Relaxed structures: NbSn

The crystal structure of NbSn was changed from I4/mmm to P213, CuPt type, NiAs type or CsCl type. The composition was held, and the atoms and the lattice relaxed within each structure's symmetry.

NbSn (I4/mmm), relaxed in PBEsol (GPAW):
{"group": "I4/mmm", "cell": {"a": 3.421, "c": 14.986}, "sites": [["Nb", "4e", 0, 0, 0.2033], ["Sn", "4e", 0, 0, 0.4042]]}

NbSn (I4/mmm), relaxed in rVV10 (VASP):
{"group": "I4/mmm", "cell": {"a": 3.504, "c": 15.347}, "sites": [["Nb", "4e", 0, 0, 0.2027], ["Sn", "4e", 0, 0, 0.4035]]}

NbSn (I4/mmm), relaxed in optPBE-vdW (VASP):
{"group": "I4/mmm", "cell": {"a": 3.476, "c": 15.27}, "sites": [["Nb", "4e", 0, 0, 0.2033], ["Sn", "4e", 0, 0, 0.4036]]}

NbSn (P213), relaxed in r2SCAN (VASP):
{"group": "P2_13", "cell": {"a": 5.445}, "sites": [["Nb", "4a", 0.1105, 0.1105, 0.1105], ["Sn", "4a", 0.0965, 0.5965, 0.9035]]}

NbSn (P213), relaxed in PBEsol (GPAW):
{"group": "P2_13", "cell": {"a": 5.396}, "sites": [["Nb", "4a", 0.1097, 0.1097, 0.1097], ["Sn", "4a", 0.0965, 0.5965, 0.9035]]}

NbSn (P213), relaxed in optPBE-vdW (VASP):
{"group": "P2_13", "cell": {"a": 5.483}, "sites": [["Nb", "4a", 0.1102, 0.1102, 0.1102], ["Sn", "4a", 0.0963, 0.5963, 0.9037]]}

NbSn (R-3m), unstable to distortion according to a learned potential, relaxed in r2SCAN (VASP):
{"group": "R-3m", "cell": {"a": 3.128, "c": 14.242}, "sites": [["Nb", "3a", 0, 0, 0], ["Sn", "3b", 0, 0, 0.5]]}

NbSn (R-3m), unstable to distortion according to a learned potential, relaxed in PBEsol (GPAW):
{"group": "R-3m", "cell": {"a": 3.108, "c": 14.04}, "sites": [["Nb", "3a", 0, 0, 0], ["Sn", "3b", 0, 0, 0.5]]}

NbSn (R-3m), unstable to distortion according to a learned potential, relaxed in optPBE-vdW (VASP):
{"group": "R-3m", "cell": {"a": 3.158, "c": 14.284}, "sites": [["Nb", "3a", 0, 0, 0], ["Sn", "3b", 0, 0, 0.5]]}

NbSn (Pm-3m), unstable to distortion according to a learned potential, relaxed in r2SCAN (VASP):
{"group": "Pm-3m", "cell": {"a": 3.399}, "sites": [["Nb", "1a", 0, 0, 0], ["Sn", "1b", 0.5, 0.5, 0.5]]}

NbSn (Pm-3m), unstable to distortion according to a learned potential, relaxed in PBEsol (GPAW):
{"group": "Pm-3m", "cell": {"a": 3.368}, "sites": [["Nb", "1a", 0, 0, 0], ["Sn", "1b", 0.5, 0.5, 0.5]]}

NbSn (Pm-3m), unstable to distortion according to a learned potential, relaxed in rVV10 (VASP):
{"group": "Pm-3m", "cell": {"a": 3.449}, "sites": [["Nb", "1a", 0, 0, 0], ["Sn", "1b", 0.5, 0.5, 0.5]]}

NbSn (Pm-3m), unstable to distortion according to a learned potential, relaxed in optPBE-vdW (VASP):
{"group": "Pm-3m", "cell": {"a": 3.426}, "sites": [["Nb", "1a", 0, 0, 0], ["Sn", "1b", 0.5, 0.5, 0.5]]}
